Relaxed structures: HfTiGe2

Films of HfTiGe2 with (010) faces were cut to different thicknesses. Each has the bulk's composition, and bare surfaces. Indices refer to the conventional cell of the ordered crystal (Amm2). The in-plane lattice was held at the bulk's, and all atoms relaxed.

The (010) surface of HfTiGe2 (Amm2), 3.8 Å film, relaxed in PBEsol (GPAW):
8
Lattice="4.7742 0 0 0 7.4778 0 0 0 14.9005" pbc="T T F"
Ge 4.608 1.841 6.33
Ge 4.608 5.637 6.33
Hf 2.517 0 6.386
Ti 1.62 3.739 6.63
Ti 4.007 3.739 8.271
Hf 0.13 0 8.515
Ge 2.221 1.841 8.571
Ge 2.221 5.637 8.571
